Relaxed structures: Cu7Fe

In Cu7Fe, every Fe atom was replaced by Co, Ni or Ru. Each began in the structure of Cu7Fe, and the atoms and the lattice relaxed within its symmetry.

Cu7Fe (I4/mmm), spin-polarized, relaxed in PBEsol (GPAW):
{"group": "I4/mmm", "cell": {"a": 5.055, "c": 7.187}, "sites": [["Cu", "2a", 0, 0, 0], ["Cu", "4c", 0, 0.5, 0], ["Cu", "8f", 0.25, 0.25, 0.25], ["Fe", "2b", 0, 0, 0.5]]}

Cu7Ru (Fm-3m), relaxed in PBEsol (GPAW):
{"group": "Fm-3m", "cell": {"a": 7.22}, "sites": [["Cu", "4a", 0, 0, 0], ["Cu", "24d", 0, 0.25, 0.25], ["Ru", "4b", 0, 0, 0.5]]}
